Relaxed structures: Ba2As

Films of Ba2As with (100) faces were cut to different thicknesses. Each has the bulk's composition, and bare surfaces. The in-plane lattice was held at the bulk's, and all atoms relaxed.

Ba2As (I4/mmm), relaxed in PBEsol:
{"group": "I4/mmm", "cell": {"a": 4.904, "c": 17.797}, "sites": [["As", "4e", 0, 0, 0.3683], ["Ba", "4c", 0, 0.5, 0], ["Ba", "4e", 0, 0, 0.1847]]}

The (100) surface of Ba2As (I4/mmm), 4.9 Å film, relaxed in PBEsol:
12
Lattice="4.9035 0 0 0 17.7966 0 0 0 15.4514" pbc="T T F"
Ba 0 8.898 5.279
Ba 2.452 5.101 6.2
Ba 2.452 12.696 6.2
Ba 0 0 7.056
As 0 6.657 7.566
As 0 11.14 7.566
As 2.452 2.242 7.885
As 2.452 15.555 7.885
Ba 2.452 8.898 8.395
Ba 0 3.797 9.251
Ba 0 13.999 9.251
Ba 2.452 0 10.173

The (100) surface of Ba2As (I4/mmm), 4.9 Å film, relaxed in r2SCAN:
12
Lattice="5.0282 0 0 0 18.0196 0 0 0 15.4514" pbc="T T F"
Ba 0 9.01 5.183
Ba 2.514 5.141 6.171
Ba 2.514 12.878 6.171
Ba 0 0 7.101
As 0 6.72 7.508
As 0 11.299 7.508
As 2.514 2.29 7.943
As 2.514 15.73 7.943
Ba 2.514 9.01 8.35
Ba 0 3.869 9.28
Ba 0 14.151 9.28
Ba 2.514 0 10.268

The (100) surface of Ba2As (I4/mmm), 7.4 Å film, relaxed in PBEsol:
18
Lattice="4.9035 0 0 0 17.7966 0 0 0 17.9028" pbc="T T F"
Ba 0 0 5.749
Ba 0 8.898 6.401
As 2.452 2.241 6.697
Ba 2.452 5.336 6.692
Ba 2.452 12.461 6.692
As 2.452 15.556 6.697
Ba 2.452 0 8.951
Ba 0 3 8.951
As 0 6.551 8.951
Ba 2.452 8.898 8.951
As 0 11.245 8.951
Ba 0 14.797 8.951
As 2.452 2.241 11.206
Ba 2.452 5.336 11.21
Ba 2.452 12.461 11.21
As 2.452 15.556 11.206
Ba 0 8.898 11.502
Ba 0 0 12.154

The (100) surface of Ba2As (I4/mmm), 7.4 Å film, relaxed in r2SCAN:
18
Lattice="5.0282 0 0 0 18.0196 0 0 0 17.9028" pbc="T T F"
Ba 0 0 5.71
Ba 0 9.01 6.306
Ba 2.514 5.386 6.644
Ba 2.514 12.633 6.644
As 2.514 2.278 6.667
As 2.514 15.742 6.667
Ba 2.514 0 8.951
Ba 0 3.02 8.951
As 0 6.621 8.951
Ba 2.514 9.01 8.951
As 0 11.399 8.951
Ba 0 15 8.951
As 2.514 2.278 11.236
As 2.514 15.742 11.236
Ba 2.514 5.386 11.259
Ba 2.514 12.633 11.259
Ba 0 9.01 11.597
Ba 0 0 12.193

The (100) surface of Ba2As (I4/mmm), 9.8 Å film, relaxed in PBEsol:
24
Lattice="4.9035 0 0 0 17.7966 0 0 0 20.3543" pbc="T T F"
Ba 0 8.898 5.6
Ba 2.452 5.186 6.404
Ba 2.452 12.61 6.404
Ba 0 0 6.621
As 2.452 2.223 7.486
As 2.452 15.574 7.486
As 0 6.526 8.101
As 0 11.271 8.101
Ba 2.452 8.898 8.156
Ba 0 3.229 9.349
Ba 0 14.567 9.349
Ba 2.452 0 9.774
Ba 0 8.898 10.58
Ba 2.452 5.669 11.006
Ba 2.452 12.128 11.006
Ba 0 0 12.198
As 2.452 2.372 12.253
As 2.452 15.424 12.253
As 0 6.675 12.868
As 0 11.121 12.868
Ba 2.452 8.898 13.733
Ba 0 3.712 13.951
Ba 0 14.085 13.951
Ba 2.452 0 14.754

The (100) surface of Ba2As (I4/mmm), 9.8 Å film, relaxed in r2SCAN:
24
Lattice="5.0282 0 0 0 18.0196 0 0 0 20.3543" pbc="T T F"
Ba 0 9.01 5.402
Ba 2.514 5.254 6.349
Ba 2.514 12.766 6.349
Ba 0 0 6.556
As 2.514 2.257 7.424
As 2.514 15.763 7.424
As 0 6.608 8.053
Ba 2.514 9.01 8.069
As 0 11.412 8.053
Ba 0 3.252 9.276
Ba 0 14.767 9.276
Ba 2.514 0 9.745
Ba 0 9.01 10.609
Ba 2.514 5.758 11.078
Ba 2.514 12.262 11.078
Ba 0 0 12.286
As 2.514 2.402 12.301
As 2.514 15.618 12.301
As 0 6.753 12.93
As 0 11.266 12.93
Ba 2.514 9.01 13.799
Ba 0 3.756 14.005
Ba 0 14.264 14.005
Ba 2.514 0 14.953

The (100) surface of Ba2As (I4/mmm), 12.3 Å film, relaxed in PBEsol:
30
Lattice="4.9035 0 0 0 17.7966 0 0 0 22.8057" pbc="T T F"
Ba 0 0 5.848
Ba 0 8.898 6.105
Ba 2.452 5.423 6.683
Ba 2.452 12.374 6.683
As 2.452 2.282 6.76
As 2.452 15.514 6.76
As 0 6.557 8.778
As 0 11.24 8.778
Ba 2.452 0 8.861
Ba 0 3.15 8.921
Ba 2.452 8.898 8.891
Ba 0 14.647 8.921
Ba 0 0 11.403
As 2.452 2.346 11.403
Ba 2.452 5.581 11.403
Ba 0 8.898 11.403
Ba 2.452 12.216 11.403
As 2.452 15.451 11.403
Ba 2.452 0 13.945
Ba 0 3.15 13.885
Ba 2.452 8.898 13.915
Ba 0 14.647 13.885
As 0 6.557 14.028
As 0 11.24 14.028
As 2.452 2.282 16.045
As 2.452 15.514 16.045
Ba 2.452 5.423 16.123
Ba 2.452 12.374 16.123
Ba 0 8.898 16.701
Ba 0 0 16.958
